Computed properties of Ti4Rh2Pt2CuAg3Al4 (I-42m)

Ti4Rh2Pt2CuAg3Al4 was modelled from Ti2RhPtCu2Al2 (P-4m2) by replacing 75% of the Cu by Ag in an ordered pattern.

Method
We optimised the atoms and lattice with plane-wave r2SCAN in our DFT code, keeping the symmetry. We then ran the hybrid HISS+SOC (our DFT code) on the result. For comparison we relaxed it with the hybrid HSE06 (our DFT code).

Computing times, on virtual CPUs of a shared Intel Xeon server
Method | k-points | One run
r2SCAN (our DFT code) | 5×5×5 | 2.8 min on 1 CPU
r2SCAN (VASP) | 5×5×5 | not given
r2SCAN-L (VASP) | 5×5×5 | not given
r2SCAN+SOC (our DFT code) | 5×5×5 | 3.7 min on 2 CPUs
HISS+SOC (our DFT code) | 5×5×5 | 11 min on 16 CPUs
HSE06 (our DFT code) | 5×5×5 | 2.4 min on 8 CPUs
One run is the wall time to compute the 16-atom cell from scratch, at fixed geometry with those k-points, plus any analysis of its bands, orbitals and charges, which differs between methods.

HSE06 tends to make a metal's bands too wide and its moments too large, so a GGA is often nearer to measurement. HISS+SOC tends to make a metal's bands too wide and its moments too large, so a GGA is often nearer to measurement. HISS is a doubly range-separated hybrid on PBE, with exact exchange only at middle range. The density of states is a broadened average over interpolated bands, and can be 20% or more from the value at the Fermi level itself. The k-mesh alone can make changes of about 3% in the density of states, so its trend here is hardly resolved.

Structure
The crystal is tetragonal (I-42m). Its primitive cell in POSCAR format:
Ti4Rh2Pt2CuAg3Al4
1.0
-4.405 4.405 0
-4.405 -4.405 0
4.405 0 6.2142
Al Ti Ag Cu Rh Pt
4 4 3 1 2 2
Direct
0.6297 0.1193 0.749
0.1193 0.6297 0.749
0.8703 0.8703 0.251
0.3807 0.3807 0.251
0.383 0.8691 0.2521
0.8691 0.383 0.2521
0.117 0.117 0.7479
0.6309 0.6309 0.7479
0 0.5 0
0.5 0 0
0.25 0.25 0.5
0.75 0.75 0.5
0 0 0
0.5 0.5 0
0.25 0.75 0.5
0.75 0.25 0.5

Properties
Property | r2SCAN | HSE06 | HISS+SOC
Formation energy (eV/atom) | −0.601 | −0.649 | n/a
Volume per atom (Å³) | 15.07 | 15.04 | n/a
Density of states within 0.4 eV of E_F (states/eV per atom) | 0.55 | 0.44 | 0.41

It has no band gap in r2SCAN. It has none in HISS+SOC or HSE06 either.

Stability
At 0 K, the machine-learned potential PET-OMat-S finds no imaginary vibration in a supercell of 64 atoms. Its r2SCAN energy of mixing from Ti2RhPtCu2Al2 and Ti2RhPtAg2Al2 in the P-4m2 structure is +5 meV/atom.